Computed properties of GaBiI (P-3m1)

The starting structure is that of YGaI (P-3m1), with Y replaced by Bi.

We optimised the atoms and lattice with plane-wave PBE+D3(BJ) in VASP, keeping the symmetry.

Computing times, on virtual CPUs of a shared server
Method | k-points | One run
PBE+D3(BJ) (VASP) | 9×9×3 | 1.9 min on 1 CPU
r2SCAN+rVV10 (VASP) | 9×9×3 | 5.3 min on 2 CPUs
One run is the wall time to compute the 6-atom cell from scratch, at fixed geometry with those k-points, plus any analysis of its bands, orbitals and charges, which differs between methods.

A machine-learned potential finds that this structure, once disturbed, distorts and gains at least 41 meV per atom. The density of states is a broadened average over interpolated bands, and can be 20% or more from the value at the Fermi level itself. The formation energy's elemental references include the I2 molecule.

Property | PBE+D3(BJ)
Formation energy (eV/atom) | −0.200
Volume per atom (Å³) | 30.55
Density of states at E_F (states/eV per atom) | 0.39

It has no band gap in PBE+D3(BJ), and the states at the Fermi level are mainly Bi p and I p. With 12×12×4 k-points in place of 9×9×3, PBE+D3(BJ) gives a density of states at E_F of 0.44 states/eV per atom.

The crystal is trigonal (P-3m1). Its primitive cell in POSCAR format:
GaBiI
1.0
4.3204 0 0
-2.1602 3.7416 0
0 0 11.3395
Ga I Bi
2 2 2
Direct
0.3333 0.6667 0.9617
0.6667 0.3333 0.0383
0.6667 0.3333 0.6361
0.3333 0.6667 0.3639
0 0 0.8235
0 0 0.1765